Relaxed structures: C5H5NTe3

Hydrostatic pressure was applied to C5H5NTe3. The atoms and the lattice relaxed at each pressure.

C5H5NTe3 (P-1), at 1.5 GPa, relaxed in rVV10:
{"group": "P-1", "cell": {"a": 4.306, "b": 7.027, "c": 13.326, "alpha": 99.47, "beta": 94.89, "gamma": 101.63}, "sites": [["C", "2i", 0.0582, 0.2884, 0.8429], ["C", "2i", 0.1178, 0.1166, 0.8878], ["C", "2i", 0.1556, 0.7191, 0.2397], ["C", "2i", 0.192, 0.5378, 0.2734], ["C", "2i", 0.4387, 0.5319, 0.3492], ["H", "2i", 0.0126, 0.3073, 0.4993], ["H", "2i", 0.0342, 0.0229, 0.1553], ["H", "2i", 0.0731, 0.1342, 0.9687], ["H", "2i", 0.3076, 0.8619, 0.2767], ["H", "2i", 0.3689, 0.1044, 0.8863], ["N", "2i", 0.0236, 0.6344, 0.7716], ["Te", "2i", 0.2812, 0.5862, 0.9007], ["Te", "2i", 0.3023, 0.2024, 0.5543], ["Te", "2i", 0.3939, 0.7235, 0.6446]]}

C5H5NTe3 (P-1), at 1.5 GPa, relaxed in r2SCAN+D3(BJ):
{"group": "P-1", "cell": {"a": 4.227, "b": 7.006, "c": 13.219, "alpha": 98.92, "beta": 94.6, "gamma": 102.01}, "sites": [["C", "2i", 0.055, 0.2889, 0.8411], ["C", "2i", 0.1107, 0.1184, 0.8881], ["C", "2i", 0.1596, 0.72, 0.242], ["C", "2i", 0.1917, 0.5392, 0.2773], ["C", "2i", 0.4383, 0.5324, 0.3538], ["H", "2i", 0.0057, 0.3041, 0.4926], ["H", "2i", 0.0449, 0.0202, 0.154], ["H", "2i", 0.064, 0.1381, 0.9687], ["H", "2i", 0.3141, 0.8621, 0.2782], ["H", "2i", 0.3642, 0.1056, 0.8871], ["N", "2i", 0.0305, 0.6309, 0.767], ["Te", "2i", 0.2806, 0.5839, 0.8958], ["Te", "2i", 0.2999, 0.2048, 0.5524], ["Te", "2i", 0.3947, 0.7219, 0.642]]}

C5H5NTe3 (P-1), at 3 GPa, relaxed in rVV10:
{"group": "P-1", "cell": {"a": 4.191, "b": 6.9, "c": 13.21, "alpha": 99.59, "beta": 94.48, "gamma": 101.35}, "sites": [["C", "2i", 0.0742, 0.2893, 0.8443], ["C", "2i", 0.1298, 0.1141, 0.89], ["C", "2i", 0.1455, 0.7183, 0.2382], ["C", "2i", 0.1826, 0.5345, 0.2727], ["C", "2i", 0.4293, 0.5287, 0.3501], ["H", "2i", 0.0043, 0.3088, 0.496], ["H", "2i", 0.0208, 0.0271, 0.1552], ["H", "2i", 0.0703, 0.1307, 0.9703], ["H", "2i", 0.3029, 0.863, 0.2745], ["H", "2i", 0.3885, 0.1016, 0.8921], ["N", "2i", 0.0378, 0.6411, 0.7726], ["Te", "2i", 0.2976, 0.2025, 0.5557], ["Te", "2i", 0.3044, 0.5913, 0.9018], ["Te", "2i", 0.399, 0.7329, 0.6456]]}

C5H5NTe3 (P-1), at 4.5 GPa, relaxed in rVV10:
{"group": "P-1", "cell": {"a": 4.092, "b": 6.822, "c": 13.064, "alpha": 99.39, "beta": 93.7, "gamma": 101.07}, "sites": [["C", "2i", 0.0776, 0.2898, 0.8456], ["C", "2i", 0.1355, 0.1121, 0.891], ["C", "2i", 0.1426, 0.7177, 0.2379], ["C", "2i", 0.1825, 0.5325, 0.2731], ["C", "2i", 0.4268, 0.5262, 0.3521], ["H", "2i", 0.0047, 0.6914, 0.5107], ["H", "2i", 0.0186, 0.0296, 0.154], ["H", "2i", 0.0758, 0.1286, 0.9724], ["H", "2i", 0.2985, 0.8638, 0.2747], ["H", "2i", 0.3997, 0.098, 0.8913], ["N", "2i", 0.0374, 0.6452, 0.7733], ["Te", "2i", 0.2913, 0.2032, 0.557], ["Te", "2i", 0.3018, 0.5948, 0.9046], ["Te", "2i", 0.4023, 0.7414, 0.6453]]}
